Relaxed structures: Y2LuScO6

In Y2LuScO6, one O atom in 18 (next to 3 Lu) was replaced by N, S or Cl. All runs used one cell of 30 atoms, in which the atoms and the lattice relaxed.

N substituting for O (next to 3 Lu) in Y2LuScO6 (P-6m2), 1 in 18, spin-polarized, relaxed in r2SCAN:
{"group": "P-62m", "cell": {"a": 6.286, "c": 12.401}, "sites": [["Lu", "3f", 0, 0.6595, 0], ["N", "1a", 0, 0, 0], ["O", "1b", 0, 0, 0.5], ["O", "2c", "1/3", "2/3", 0], ["O", "2d", "1/3", "2/3", 0.5], ["O", "6i", 0, 0.3344, 0.3356], ["O", "6i", 0, 0.6681, 0.1763], ["Sc", "3g", 0, 0.3338, 0.5], ["Y", "2e", 0, 0, 0.2576], ["Y", "4h", "1/3", "2/3", 0.2566]]}

N substituting for O (next to 3 Lu) in Y2LuScO6 (P-6m2), 1 in 18, spin-polarized, relaxed in PBEsol:
{"group": "P-62m", "cell": {"a": 6.255, "c": 12.297}, "sites": [["Lu", "3f", 0, 0.6607, 0], ["N", "1a", 0, 0, 0], ["O", "1b", 0, 0, 0.5], ["O", "2c", "1/3", "2/3", 0], ["O", "2d", "1/3", "2/3", 0.5], ["O", "6i", 0, 0.334, 0.3349], ["O", "6i", 0, 0.6672, 0.1769], ["Sc", "3g", 0, 0.3332, 0.5], ["Y", "2e", 0, 0, 0.2557], ["Y", "4h", "1/3", "2/3", 0.2571]]}

S substituting for O (next to 3 Lu) in Y2LuScO6 (P-6m2), 1 in 18, relaxed in r2SCAN:
{"group": "P-62m", "cell": {"a": 6.425, "c": 12.19}, "sites": [["Lu", "3f", 0, 0.6247, 0], ["O", "1b", 0, 0, 0.5], ["O", "2c", "1/3", "2/3", 0], ["O", "2d", "1/3", "2/3", 0.5], ["O", "6i", 0, 0.3257, 0.3344], ["O", "6i", 0, 0.6525, 0.1784], ["S", "1a", 0, 0, 0], ["Sc", "3g", 0, 0.3279, 0.5], ["Y", "2e", 0, 0, 0.2494], ["Y", "4h", "1/3", "2/3", 0.263]]}

S substituting for O (next to 3 Lu) in Y2LuScO6 (P-6m2), 1 in 18, relaxed in PBEsol:
{"group": "P-62m", "cell": {"a": 6.394, "c": 12.089}, "sites": [["Lu", "3f", 0, 0.6252, 0], ["O", "1b", 0, 0, 0.5], ["O", "2c", "1/3", "2/3", 0], ["O", "2d", "1/3", "2/3", 0.5], ["O", "6i", 0, 0.3262, 0.3338], ["O", "6i", 0, 0.6536, 0.1789], ["S", "1a", 0, 0, 0], ["Sc", "3g", 0, 0.3279, 0.5], ["Y", "2e", 0, 0, 0.2489], ["Y", "4h", "1/3", "2/3", 0.2632]]}

Cl substituting for O (next to 3 Lu) in Y2LuScO6 (P-6m2), 1 in 18, spin-polarized, relaxed in r2SCAN:
{"group": "P-62m", "cell": {"a": 6.416, "c": 12.215}, "sites": [["Cl", "1a", 0, 0, 0], ["Lu", "3f", 0, 0.6244, 0], ["O", "1b", 0, 0, 0.5], ["O", "2c", "1/3", "2/3", 0], ["O", "2d", "1/3", "2/3", 0.5], ["O", "6i", 0, 0.3316, 0.3338], ["O", "6i", 0, 0.6633, 0.1772], ["Sc", "3g", 0, 0.333, 0.5], ["Y", "2e", 0, 0, 0.2606], ["Y", "4h", "1/3", "2/3", 0.2605]]}

Cl substituting for O (next to 3 Lu) in Y2LuScO6 (P-6m2), 1 in 18, spin-polarized, relaxed in PBEsol:
{"group": "P-62m", "cell": {"a": 6.385, "c": 12.115}, "sites": [["Cl", "1a", 0, 0, 0], ["Lu", "3f", 0, 0.6249, 0], ["O", "1b", 0, 0, 0.5], ["O", "2c", "1/3", "2/3", 0], ["O", "2d", "1/3", "2/3", 0.5], ["O", "6i", 0, 0.3321, 0.3333], ["O", "6i", 0, 0.6643, 0.1777], ["Sc", "3g", 0, 0.3332, 0.5], ["Y", "2e", 0, 0, 0.2609], ["Y", "4h", "1/3", "2/3", 0.2605]]}
